Relaxed structures: SrLaIr

In SrLaIr, one La atom in 9 was replaced by Y, Ce or Gd. All runs used one cell of 27 atoms, in which the atoms and the lattice relaxed.

SrLaIr (P3m1), relaxed in PBEsol:
{"group": "P3m1", "cell": {"a": 4.197, "c": 6.768}, "sites": [["Ir", "1c", "2/3", "1/3", 0.2638], ["La", "1b", "1/3", "2/3", 0.4595], ["Sr", "1a", 0, 0, 0.0008]]}

SrLaIr (P3m1), relaxed in HSE06:
{"group": "P3m1", "cell": {"a": 4.246, "c": 7.001}, "sites": [["Ir", "1c", "2/3", "1/3", 0.2631], ["La", "1b", "1/3", "2/3", 0.455], ["Sr", "1a", 0, 0, 0.006]]}

Y substituting for La in SrLaIr (P3m1), 1 in 9, relaxed in PBEsol:
{"group": "R3m", "cell": {"a": 12.563, "c": 20.229}, "sites": [["Ir", "9b", 0.11, 0.555, 0.0231], ["Ir", "9b", 0.1107, 0.5554, 0.6898], ["Ir", "9b", 0.111, 0.2219, 0.6896], ["La", "3a", 0, 0, 0.2917], ["La", "3a", 0, 0, 0.6238], ["La", "18c", 0.0002, 0.3319, 0.9574], ["Sr", "9b", 0.2207, 0.1104, 0.7784], ["Sr", "9b", 0.221, 0.1105, 0.1103], ["Sr", "9b", 0.222, 0.111, 0.4442], ["Y", "3a", 0, 0, 0.9613]]}

Y substituting for La in SrLaIr (P3m1), 1 in 9, relaxed in r2SCAN:
{"group": "R3m", "cell": {"a": 12.692, "c": 20.985}, "sites": [["Ir", "9b", 0.11, 0.555, 0.6897], ["Ir", "9b", 0.1108, 0.2217, 0.3563], ["Ir", "9b", 0.1111, 0.5555, 0.3561], ["La", "3a", 0, 0, 0.2922], ["La", "3a", 0, 0, 0.9602], ["La", "18c", 0.0001, 0.3316, 0.6258], ["Sr", "9b", 0.2208, 0.1104, 0.4437], ["Sr", "9b", 0.2208, 0.1104, 0.7754], ["Sr", "9b", 0.222, 0.111, 0.1093], ["Y", "3a", 0, 0, 0.6292]]}

Y substituting for La in SrLaIr (P3m1), 1 in 9, relaxed in HSE06:
{"group": "R3m", "cell": {"a": 12.705, "c": 20.939}, "sites": [["Ir", "9b", 0.11, 0.555, 0.6901], ["Ir", "9b", 0.1109, 0.2219, 0.3565], ["Ir", "9b", 0.111, 0.2219, 0.6899], ["La", "3a", 0, 0, 0.292], ["La", "3a", 0, 0, 0.9599], ["La", "18c", 0.0001, 0.3317, 0.6256], ["Sr", "9b", 0.2208, 0.1104, 0.4433], ["Sr", "9b", 0.2211, 0.1106, 0.7753], ["Sr", "9b", 0.222, 0.111, 0.1091], ["Y", "3a", 0, 0, 0.6299]]}

Ce substituting for La in SrLaIr (P3m1), 1 in 9, relaxed in PBEsol:
{"group": "R3m", "cell": {"a": 12.566, "c": 20.282}, "sites": [["Ce", "3a", 0, 0, 0.6324], ["Ir", "9b", 0.1067, 0.2135, 0.6879], ["Ir", "9b", 0.1096, 0.5548, 0.689], ["Ir", "9b", 0.111, 0.2221, 0.3574], ["La", "3a", 0, 0, 0.291], ["La", "3a", 0, 0, 0.9572], ["La", "18c", 0.0007, 0.3308, 0.2903], ["Sr", "9b", 0.2216, 0.4431, 0.4457], ["Sr", "9b", 0.2216, 0.4432, 0.776], ["Sr", "9b", 0.2217, 0.1109, 0.4456]]}

Ce substituting for La in SrLaIr (P3m1), 1 in 9, relaxed in r2SCAN:
{"group": "R3m", "cell": {"a": 12.696, "c": 21.058}, "sites": [["Ce", "3a", 0, 0, 0.9687], ["Ir", "9b", 0.106, 0.212, 0.0212], ["Ir", "9b", 0.1095, 0.5548, 0.0221], ["Ir", "9b", 0.1111, 0.2222, 0.6904], ["La", "3a", 0, 0, 0.2919], ["La", "3a", 0, 0, 0.6258], ["La", "18c", 0.0006, 0.3304, 0.6252], ["Sr", "9b", 0.2214, 0.4427, 0.7778], ["Sr", "9b", 0.2217, 0.4433, 0.1077], ["Sr", "9b", 0.2219, 0.111, 0.7773]]}

Ce substituting for La in SrLaIr (P3m1), 1 in 9, relaxed in HSE06:
{"group": "R3m", "cell": {"a": 12.696, "c": 21.064}, "sites": [["Ce", "3a", 0, 0, 0.9702], ["Ir", "9b", 0.1049, 0.2097, 0.0213], ["Ir", "9b", 0.1093, 0.5546, 0.0224], ["Ir", "9b", 0.111, 0.5555, 0.3576], ["La", "3a", 0, 0, 0.2917], ["La", "3a", 0, 0, 0.6258], ["La", "18c", 0.0006, 0.3298, 0.625], ["Sr", "9b", 0.2212, 0.4425, 0.7778], ["Sr", "9b", 0.2216, 0.4433, 0.1072], ["Sr", "9b", 0.2218, 0.1109, 0.7771]]}

Gd substituting for La in SrLaIr (P3m1), 1 in 9, spin-polarized, relaxed in PBEsol:
{"group": "R3m", "cell": {"a": 12.565, "c": 20.245}, "sites": [["Gd", "3a", 0, 0, 0.6269], ["Ir", "9b", 0.1102, 0.5551, 0.6898], ["Ir", "9b", 0.1107, 0.2215, 0.6896], ["Ir", "9b", 0.111, 0.222, 0.3565], ["La", "3a", 0, 0, 0.2907], ["La", "3a", 0, 0, 0.9582], ["La", "18c", 0.0014, 0.3347, 0.2909], ["Sr", "9b", 0.2211, 0.1106, 0.7772], ["Sr", "9b", 0.2212, 0.1106, 0.445], ["Sr", "9b", 0.2222, 0.4444, 0.7774]]}

Gd substituting for La in SrLaIr (P3m1), 1 in 9, spin-polarized, relaxed in r2SCAN:
{"group": "R3m", "cell": {"a": 12.697, "c": 20.984}, "sites": [["Gd", "3a", 0, 0, 0.9614], ["Ir", "9b", 0.1101, 0.5551, 0.023], ["Ir", "9b", 0.1108, 0.2216, 0.0227], ["Ir", "9b", 0.1109, 0.2218, 0.6897], ["La", "3a", 0, 0, 0.2934], ["La", "3a", 0, 0, 0.6257], ["La", "18c", 0, 0.3318, 0.9592], ["Sr", "9b", 0.221, 0.1105, 0.1089], ["Sr", "9b", 0.2211, 0.1105, 0.777], ["Sr", "9b", 0.2221, 0.1111, 0.4426]]}

Gd substituting for La in SrLaIr (P3m1), 1 in 9, spin-polarized, relaxed in HSE06:
{"group": "R3m", "cell": {"a": 12.714, "c": 20.94}, "sites": [["Gd", "3a", 0, 0, 0.6282], ["Ir", "9b", 0.1102, 0.5551, 0.6901], ["Ir", "9b", 0.1108, 0.2217, 0.6898], ["Ir", "9b", 0.111, 0.2219, 0.3567], ["La", "3a", 0, 0, 0.2923], ["La", "3a", 0, 0, 0.9598], ["La", "18c", 0.0001, 0.332, 0.6257], ["Sr", "9b", 0.2212, 0.1106, 0.7754], ["Sr", "9b", 0.2213, 0.1106, 0.4432], ["Sr", "9b", 0.2221, 0.1111, 0.1091]]}
